Relaxed structures: CsLiTlBi

In CsLiTlBi, every Li atom was replaced by Na, Cu or In. Each began in the structure of CsLiTlBi, and the atoms and the lattice relaxed within its symmetry.

CsLiTlBi (R3m), relaxed in PBEsol (GPAW):
{"group": "R3m", "cell": {"a": 4.886, "c": 21.0}, "sites": [["Bi", "3a", 0, 0, 0.4645], ["Cs", "3a", 0, 0, 0.9981], ["Li", "3a", 0, 0, 0.8069], ["Tl", "3a", 0, 0, 0.2098]]}

CsLiTlBi (R3m), relaxed in LDA (VASP):
{"group": "R3m", "cell": {"a": 4.822, "c": 20.523}, "sites": [["Bi", "3a", 0, 0, 0.5358], ["Cs", "3a", 0, 0, 0.0028], ["Li", "3a", 0, 0, 0.193], ["Tl", "3a", 0, 0, 0.789]]}

CsNaTlBi (R3m), relaxed in PBEsol (GPAW):
{"group": "R3m", "cell": {"a": 5.274, "c": 19.549}, "sites": [["Bi", "3a", 0, 0, 0.5237], ["Cs", "3a", 0, 0, 0.0059], ["Na", "3a", 0, 0, 0.2058], ["Tl", "3a", 0, 0, 0.7853]]}

CsNaTlBi (R3m), relaxed in LDA (VASP):
{"group": "R3m", "cell": {"a": 5.198, "c": 18.972}, "sites": [["Bi", "3a", 0, 0, 0.4759], ["Cs", "3a", 0, 0, 0.9938], ["Na", "3a", 0, 0, 0.793], ["Tl", "3a", 0, 0, 0.2167]]}

CsCuTlBi (R3m), relaxed in PBEsol (GPAW):
{"group": "R3m", "cell": {"a": 4.581, "c": 22.182}, "sites": [["Bi", "3a", 0, 0, 0.4571], ["Cs", "3a", 0, 0, 0.9986], ["Cu", "3a", 0, 0, 0.8142], ["Tl", "3a", 0, 0, 0.2095]]}

CsCuTlBi (R3m), relaxed in LDA (VASP):
{"group": "R3m", "cell": {"a": 4.527, "c": 21.75}, "sites": [["Bi", "3a", 0, 0, 0.4564], ["Cs", "3a", 0, 0, 0.9975], ["Cu", "3a", 0, 0, 0.8154], ["Tl", "3a", 0, 0, 0.2101]]}

CsInTlBi (R3m), relaxed in PBEsol (GPAW):
{"group": "R3m", "cell": {"a": 5.098, "c": 20.934}, "sites": [["Bi", "3a", 0, 0, 0.5104], ["Cs", "3a", 0, 0, 0.0044], ["In", "3a", 0, 0, 0.227], ["Tl", "3a", 0, 0, 0.7788]]}

CsInTlBi (R3m), relaxed in LDA (VASP):
{"group": "R3m", "cell": {"a": 5.044, "c": 20.35}, "sites": [["Bi", "3a", 0, 0, 0.5094], ["Cs", "3a", 0, 0, 0.0048], ["In", "3a", 0, 0, 0.2293], ["Tl", "3a", 0, 0, 0.7771]]}

CsInTlBi (R3m), held on the lattice of CsLiTlBi, relaxed in r2SCAN (VASP):
{"group": "R3m", "cell": {"a": 4.926, "c": 21.564}, "sites": [["Bi", "3a", 0, 0, 0.4376], ["Cs", "3a", 0, 0, 0.0016], ["In", "3a", 0, 0, 0.8254], ["Tl", "3a", 0, 0, 0.2148]]}

CsInTlBi (R3m), held on the lattice of CsLiTlBi, relaxed in PBEsol (GPAW):
{"group": "R3m", "cell": {"a": 4.888, "c": 20.981}, "sites": [["Bi", "3a", 0, 0, 0.4375], ["Cs", "3a", 0, 0, 0.0019], ["In", "3a", 0, 0, 0.8256], ["Tl", "3a", 0, 0, 0.2143]]}

CsInTlBi (R3m), held on the lattice of CsLiTlBi, relaxed in LDA (VASP):
{"group": "R3m", "cell": {"a": 4.824, "c": 20.506}, "sites": [["Bi", "3a", 0, 0, 0.5641], ["Cs", "3a", 0, 0, 0.9984], ["In", "3a", 0, 0, 0.1746], ["Tl", "3a", 0, 0, 0.7835]]}
